K2AgAs (P63/mmc)

K2AgAs was built from K2NaAs (P63/mmc) by replacing Na by Ag.

PBEsol: plane-wave DFT (Quantum ESPRESSO), gave the structure
PET-MAD-S 1.6: machine-learned potential, relaxed for itself

Computing times, on virtual CPUs of a shared server
Method | k-points | One run
PBEsol (Quantum ESPRESSO) | 8×8×4 | 3.4 min on 8 CPUs
LAK (VASP) | 8×8×4 | not given
PET-MAD-S 1.6 | n/a | under 1 s on 1 CPU
One run is the wall time to compute the 8-atom cell from scratch, at fixed geometry with those k-points, plus any analysis of its bands, orbitals and charges, which differs between methods.

data_K2AgAs
_symmetry_space_group_name_H-M 'P63/mmc'
_symmetry_Int_Tables_number 194
_cell_length_a 4.804
_cell_length_b 4.804
_cell_length_c 11.223
_cell_angle_alpha 90
_cell_angle_beta 90
_cell_angle_gamma 120
loop_
_atom_site_label
_atom_site_fract_x
_atom_site_fract_y
_atom_site_fract_z
Ag1 0 0 0.25
K1 0.3333 0.6667 0.0906
As1 0.6667 0.3333 0.25

Property | Method and value
Formation energy (eV/atom) | PBEsol gives −0.249, PET-MAD-S 1.6 gives −0.374
Volume per atom (Å³) | PBEsol gives 28.04, PET-MAD-S 1.6 gives 28.91
Bulk modulus (GPa) | PET-MAD-S 1.6 gives 17
Highest TO phonon at Γ (cm⁻¹) | PET-MAD-S 1.6 gives 149

It has no band gap in PBEsol.

At 0 K, local-orbital PBEsol in the program SIESTA finds no imaginary vibration at the zone centre.